Relaxed structures: VNiSb

In VNiSb, every Sb atom was replaced by Si, P or As. Each began in the structure of VNiSb, and the atoms and the lattice relaxed within its symmetry.

VNiSb (F-43m), spin-polarized, relaxed in PBEsol (VASP):
{"group": "F-43m", "cell": {"a": 5.816}, "sites": [["Ni", "4c", 0.25, 0.25, 0.25], ["Sb", "4b", 0, 0, 0.5], ["V", "4a", 0, 0, 0]]}

VNiAs (F-43m), held on the lattice of VNiSb, spin-polarized, relaxed in PBEsol (VASP):
{"group": "F-43m", "cell": {"a": 5.816}, "sites": [["As", "4b", 0, 0, 0.5], ["Ni", "4c", 0.25, 0.25, 0.25], ["V", "4a", 0, 0, 0]]}
